Relaxed structures: BaSrZr2O6

The amount of N in BaSrZr2O6 was varied, by putting it in place of one O atom (site 1 of 2) in cells of 20 and 10 atoms. In each cell the atoms and the lattice relaxed.

N substituting for O (site 1 of 2) in BaSrZr2O6 (I-42m), 8.33% N, spin-polarized, relaxed in PBE (VASP):
20
Lattice="0 5.8782 0 5.8945 0 0 0 0 -8.563" pbc="T T T"
O 1.734 1.729 -6.519
O 4.161 4.15 -6.519
Zr 2.947 0 -6.422
Zr 0 2.939 -6.392
O 4.671 1.21 -6.302
O 1.223 4.669 -6.302
Sr 0 0 -4.281
O 2.947 0 -4.281
O 0 2.939 -4.281
Ba 2.947 2.939 -4.281
O 1.223 1.21 -2.261
O 4.671 4.669 -2.261
Zr 0 2.939 -2.171
Zr 2.947 0 -2.141
O 4.161 1.729 -2.044
O 1.734 4.15 -2.044
Ba 0 0 0
O 2.947 0 0
N 0 2.939 0
Sr 2.947 2.939 0

N substituting for O (site 1 of 2) in BaSrZr2O6 (I-42m), 16.7% N, spin-polarized, relaxed in PBE (VASP):
10
Lattice="5.8888 0 0 0 5.885 0 2.9444 -2.9425 4.3226" pbc="T T T"
Ba 0 0 0
O 2.944 0 0
N 0 2.942 0
Sr 2.944 2.943 0
Zr 2.944 0 2.132
O 1.727 1.728 2.064
O 4.162 4.157 2.064
Zr 5.889 2.943 2.19
O 7.107 -1.215 2.259
O 4.671 1.215 2.259
